Relaxed structures: KNiF3

Biaxial strain was applied to KNiF3 in the (001) plane. Positive strain is tensile. The atoms and the rest of the lattice relaxed, so that the only stress is the imposed one.

KNiF3 (Pm-3m), -1.5% biaxial strain in the (001) plane, spin-polarized, relaxed in r2SCAN (VASP):
{"group": "P4/mmm", "cell": {"a": 3.934, "c": 4.029}, "sites": [["F", "1c", 0.5, 0.5, 0], ["F", "2e", 0, 0.5, 0.5], ["K", "1a", 0, 0, 0], ["Ni", "1d", 0.5, 0.5, 0.5]]}

KNiF3 (Pm-3m), -1.5% biaxial strain in the (001) plane, spin-polarized, relaxed in PBEsol (VASP):
{"group": "P4/mmm", "cell": {"a": 3.916, "c": 4.012}, "sites": [["F", "1c", 0.5, 0.5, 0], ["F", "2e", 0, 0.5, 0.5], ["K", "1a", 0, 0, 0], ["Ni", "1d", 0.5, 0.5, 0.5]]}

KNiF3 (Pm-3m), -0.75% biaxial strain in the (001) plane, spin-polarized, relaxed in r2SCAN (VASP):
{"group": "P4/mmm", "cell": {"a": 3.964, "c": 4.011}, "sites": [["F", "1c", 0.5, 0.5, 0], ["F", "2e", 0, 0.5, 0.5], ["K", "1a", 0, 0, 0], ["Ni", "1d", 0.5, 0.5, 0.5]]}

KNiF3 (Pm-3m), -0.75% biaxial strain in the (001) plane, spin-polarized, relaxed in PBEsol (VASP):
{"group": "P4/mmm", "cell": {"a": 3.946, "c": 3.994}, "sites": [["F", "1c", 0.5, 0.5, 0], ["F", "2e", 0, 0.5, 0.5], ["K", "1a", 0, 0, 0], ["Ni", "1d", 0.5, 0.5, 0.5]]}

KNiF3 (Pm-3m), +0.75% biaxial strain in the (001) plane, spin-polarized, relaxed in r2SCAN (VASP):
{"group": "P4/mmm", "cell": {"a": 4.024, "c": 3.977}, "sites": [["F", "1c", 0.5, 0.5, 0], ["F", "2e", 0, 0.5, 0.5], ["K", "1a", 0, 0, 0], ["Ni", "1d", 0.5, 0.5, 0.5]]}

KNiF3 (Pm-3m), +0.75% biaxial strain in the (001) plane, spin-polarized, relaxed in PBEsol (VASP):
{"group": "P4/mmm", "cell": {"a": 4.006, "c": 3.959}, "sites": [["F", "1c", 0.5, 0.5, 0], ["F", "2e", 0, 0.5, 0.5], ["K", "1a", 0, 0, 0], ["Ni", "1d", 0.5, 0.5, 0.5]]}

KNiF3 (Pm-3m), +1.5% biaxial strain in the (001) plane, spin-polarized, relaxed in r2SCAN (VASP):
{"group": "P4/mmm", "cell": {"a": 4.054, "c": 3.962}, "sites": [["F", "1c", 0.5, 0.5, 0], ["F", "2e", 0, 0.5, 0.5], ["K", "1a", 0, 0, 0], ["Ni", "1d", 0.5, 0.5, 0.5]]}

KNiF3 (Pm-3m), +1.5% biaxial strain in the (001) plane, spin-polarized, relaxed in PBEsol (VASP):
{"group": "P4/mmm", "cell": {"a": 4.036, "c": 3.943}, "sites": [["F", "1c", 0.5, 0.5, 0], ["F", "2e", 0, 0.5, 0.5], ["K", "1a", 0, 0, 0], ["Ni", "1d", 0.5, 0.5, 0.5]]}

KNiF3 (Pm-3m), +1.5% biaxial strain in the (001) plane, other dimensions held, spin-polarized, relaxed in r2SCAN (VASP):
{"group": "P4/mmm", "cell": {"a": 4.054, "c": 3.994}, "sites": [["F", "1c", 0.5, 0.5, 0], ["F", "2e", 0, 0.5, 0.5], ["K", "1a", 0, 0, 0], ["Ni", "1d", 0.5, 0.5, 0.5]]}

KNiF3 (Pm-3m), +1.5% biaxial strain in the (001) plane, other dimensions held, spin-polarized, relaxed in PBEsol (VASP):
{"group": "P4/mmm", "cell": {"a": 4.036, "c": 3.976}, "sites": [["F", "1c", 0.5, 0.5, 0], ["F", "2e", 0, 0.5, 0.5], ["K", "1a", 0, 0, 0], ["Ni", "1d", 0.5, 0.5, 0.5]]}
